Relaxed structures: HfTi3O8

In HfTi3O8, a fraction x of the Ti atoms was replaced by Nb. Every composition used one cell of 12 atoms with 3 of these sites, and the atoms and the lattice relaxed.

HfTi2NbO8 (C222), spin-polarized, relaxed in PBE (VASP):
{"group": "C222", "cell": {"a": 5.54, "b": 10.004, "c": 5.535}, "sites": [["Hf", "2a", 0, 0, 0], ["Nb", "2c", 0, 0.5, 0.5], ["O", "4g", 0, 0.2107, 0], ["O", "4h", 0, 0.2955, 0.5], ["O", "8l", 0.2461, 0.4529, 0.7445], ["Ti", "4k", 0.25, 0.25, 0.754]]}
